Magnetic moments of Cs2LaV2O7 (P-1)

The starting structure is that of Rb2LaNb2O7 (Cmcm), with Nb replaced by V, and Rb replaced by Cs.

VASP relaxed the atoms and the lattice in PBE+U, with PBE PAW potentials (O, V_pv, Cs_sv, La), a 520 eV cutoff, Gaussian smearing of 0.05 eV, U = 3.25 eV on V d and 4×4×4 k-points along the computed cell's own vectors. r2SCAN was run once at that geometry, with no U, from the same starting spins. The spins are collinear and spin–orbit coupling is left out, so no moment has an orbital part. An atom's moment is the part within a sphere round it, so the atoms' moments needn't add up to the cell's. In a test, such moments on V to Ni lay typically 0.2 to 0.4 μB from measured ordered moments. In a test, a search of spin orders like the one below ended with antiparallel spins for three in four known antiferromagnets, and with parallel ones for seven in eight ferromagnets.

Computing times, on virtual CPUs of a shared Intel Xeon server
Method | k-points | Work | Runs | Total CPU time
PBE+U (VASP) | 4×4×4 | 1 cell of 24 atoms, relaxed | 25 | 30 h
r2SCAN (VASP) | 4×4×4 | 1 cell of 24 atoms, fixed geometry | 1 | 4.3 h
A total includes any relaxation, mostly from another method's geometry, and further runs for band edges, spin states, other properties or references, whose cells and meshes can differ.

The relaxed crystal lies within 0.1 Å of the higher symmetry P21/m. In a test of crystals so near a higher symmetry, about one in twenty had stopped over 1 meV per atom short of its minimum. The PBE+U formation energy is against the pure elements, each relaxed by the same method but with no U on V. It includes the fitted corrections of Wang et al. (2021) that the Materials Project uses: −0.687 eV for each O and −1.700 eV for each V. In a test on known compounds, such values lay typically 0.05 eV per atom from measured enthalpies, and over 0.18 in one case of ten. It doesn't show whether the crystal is stable against other compounds.

Net spin moment of the 24-atom cell: PBE+U gives 2.00 μB, r2SCAN gives 2.00 μB
Formation energy: PBE+U gives −2.660 eV/atom
Volume: PBE+U gives 16.00 Å³ per atom

In PBE+U the state given has parallel spins, and a gap at the computed k-points. Its spins started with sizes of 3 μB on V. The crystal was first relaxed from a start with parallel spins, and two other patterns of signs were then tried at that geometry. The first state was taken further. The nearest other had antiparallel spins that cancel, and lay within 1 meV per atom of V of it, above or below. So small a difference leaves the true order open. While the symmetry was kept, the lowest of these states had partly filled d levels and no gap. So it was relaxed again with no symmetry, which lets the d orbitals fill otherwise. That lowered it by 20 meV per atom, and gave the structure and values here. The orders weren't compared again. Any distortions of under 0.02 Å were then averaged out. The crystal started in the space group Cmcm and ended in P-1. That change may belong to this one state at 0 K, and need not be seen in a sample.

The crystal is triclinic, P-1 (No. 2), with a = 5.606 Å, b = 5.636 Å, c = 12.471 Å, α = 77.0°, β = 90.0°, γ = 90.0°. These and the sites are of the conventional cell, and the computed one has 24 atoms.

Element | Site | Position | Spin moment in PBE+U (μB) | Spin moment in r2SCAN (μB)
O | 2i | 0.7475, 0.2058, 0.4943 | −0.02 | −0.02
O | 2i | 0.2488, 0.8716, 0.1922 | 0.00 | −0.01
O | 2i | 0.7509, 0.4263, 0.1924 | −0.07 | −0.09
O | 2i | 0.4895, 0.0675, 0.3400 | 0.00 | 0.00
O | 2i | 0.0096, 0.0661, 0.3414 | 0.00 | 0.00
O | 2i | 0.4950, 0.5721, 0.3678 | 0.01 | 0.01
O | 2i | 0.0051, 0.5707, 0.3687 | 0.01 | 0.01
V | 2i | 0.7505, 0.3460, 0.3365 | 1.01 | 0.93
V | 2i | 0.2506, 0.8476, 0.3331 | 0.04 | 0.11
Cs | 2i | 0.2504, 0.0528, 0.8620 | 0.00 | 0.00
Cs | 2i | 0.2506, 0.4167, 0.1350 | 0.00 | 0.00
La | 2i | 0.2503, 0.2492, 0.5006 | 0.00 | 0.00